Relaxed structures: ZrTiGe

Films of ZrTiGe with (10-10) faces were cut to different thicknesses. Each has the bulk's composition, and bare surfaces. Indices refer to the conventional cell of the ordered crystal (P-62m). The in-plane lattice was held at the bulk's, and all atoms relaxed.

ZrTiGe (P-62m), relaxed in PBEsol (GPAW):
{"group": "P-62m", "cell": {"a": 7.047, "c": 3.692}, "sites": [["Ge", "1a", 0, 0, 0], ["Ge", "2d", "1/3", "2/3", 0.5], ["Ti", "3g", 0, 0.2501, 0.5], ["Zr", "3f", 0, 0.5943, 0]]}

The (10-10) surface of ZrTiGe (P-62m), 6.1 Å film, relaxed in r2SCAN (VASP):
9
Lattice="7.0956 0 0 0 3.7424 0 0 0 17.9511" pbc="T T F"
Zr 2.024 0 6.639
Ge 0.011 1.871 6.977
Ti 4.443 1.871 7.374
Ge 3.609 0 8.976
Zr 6.429 0 8.976
Ti 1.84 1.871 8.976
Ti 4.443 1.871 10.578
Ge 0.011 1.871 10.974
Zr 2.024 0 11.312

The (10-10) surface of ZrTiGe (P-62m), 6.1 Å film, relaxed in PBEsol (GPAW):
9
Lattice="7.0469 0 0 0 3.6916 0 0 0 17.9511" pbc="T T F"
Zr 2.04 0 6.659
Ge 0.007 1.846 6.98
Ti 4.416 1.846 7.38
Ge 3.573 0 8.976
Zr 6.361 0 8.976
Ti 1.803 1.846 8.976
Ti 4.416 1.846 10.571
Ge 0.007 1.846 10.971
Zr 2.04 0 11.293

The (10-10) surface of ZrTiGe (P-62m), 12.2 Å film, relaxed in r2SCAN (VASP):
18
Lattice="7.0956 0 0 0 3.7424 0 0 0 24.0564" pbc="T T F"
Zr 1.988 0 6.645
Ge 7.086 1.871 6.968
Ti 4.447 1.871 7.379
Ge 3.592 0 8.928
Zr 6.435 0 8.95
Ti 1.814 1.871 8.964
Ti 4.436 1.871 10.498
Ge 0.009 1.871 11.009
Zr 2.124 0 11.45
Zr 5.672 0 12.606
Ge 3.557 1.871 13.047
Ti 0.888 1.871 13.558
Ge 0.044 0 15.128
Zr 2.887 0 15.106
Ti 5.362 1.871 15.092
Ti 0.899 1.871 16.678
Ge 3.538 1.871 17.089
Zr 5.536 0 17.411

The (10-10) surface of ZrTiGe (P-62m), 12.2 Å film, relaxed in PBEsol (GPAW):
18
Lattice="7.0469 0 0 0 3.6916 0 0 0 24.0564" pbc="T T F"
Zr 2.013 0 6.682
Ge 7.041 1.846 6.984
Ti 4.421 1.846 7.405
Ge 3.561 0 8.96
Zr 6.378 0 8.96
Ti 1.785 1.846 8.978
Ti 4.407 1.846 10.523
Ge 0.003 1.846 11.008
Zr 2.103 0 11.458
Zr 5.626 0 12.598
Ge 3.526 1.846 13.048
Ti 0.883 1.846 13.534
Ge 0.038 0 15.096
Zr 2.855 0 15.096
Ti 5.308 1.846 15.078
Ti 0.897 1.846 16.651
Ge 3.518 1.846 17.072
Zr 5.537 0 17.374

The (10-10) surface of ZrTiGe (P-62m), 18.3 Å film, relaxed in r2SCAN (VASP):
27
Lattice="7.0956 0 0 0 3.7424 0 0 0 30.1618" pbc="T T F"
Zr 1.988 0 6.626
Ge 7.088 1.871 6.952
Ti 4.446 1.871 7.366
Ge 3.593 0 8.915
Zr 6.439 0 8.934
Ti 1.815 1.871 8.945
Ti 4.433 1.871 10.481
Ge 0.009 1.871 10.997
Zr 2.12 0 11.428
Zr 5.657 0 12.583
Ge 3.547 1.871 13.039
Ti 0.884 1.871 13.553
Zr 2.877 0 15.081
Ge 7.092 0 15.081
Ti 5.33 1.871 15.081
Ti 0.884 1.871 16.609
Ge 3.547 1.871 17.123
Zr 5.657 0 17.578
Zr 2.12 0 18.733
Ge 0.009 1.871 19.165
Ti 4.433 1.871 19.681
Ge 3.593 0 21.246
Zr 6.439 0 21.228
Ti 1.815 1.871 21.217
Ti 4.446 1.871 22.796
Ge 7.088 1.871 23.21
Zr 1.988 0 23.535

The (10-10) surface of ZrTiGe (P-62m), 18.3 Å film, relaxed in PBEsol (GPAW):
27
Lattice="7.0469 0 0 0 3.6916 0 0 0 30.1618" pbc="T T F"
Zr 2.01 0 6.681
Ge 7.04 1.846 6.984
Ti 4.419 1.846 7.408
Ge 3.562 0 8.96
Zr 6.381 0 8.961
Ti 1.786 1.846 8.975
Ti 4.408 1.846 10.517
Ge 0.006 1.846 11.015
Zr 2.102 0 11.45
Zr 5.618 0 12.597
Ge 3.521 1.846 13.05
Ti 0.882 1.846 13.549
Zr 2.859 0 15.081
Ge 7.045 0 15.081
Ti 5.282 1.846 15.081
Ti 0.882 1.846 16.613
Ge 3.521 1.846 17.111
Zr 5.618 0 17.564
Zr 2.102 0 18.711
Ge 0.006 1.846 19.147
Ti 4.408 1.846 19.645
Ge 3.562 0 21.201
Zr 6.381 0 21.201
Ti 1.786 1.846 21.187
Ti 4.419 1.846 22.754
Ge 7.04 1.846 23.178
Zr 2.01 0 23.481
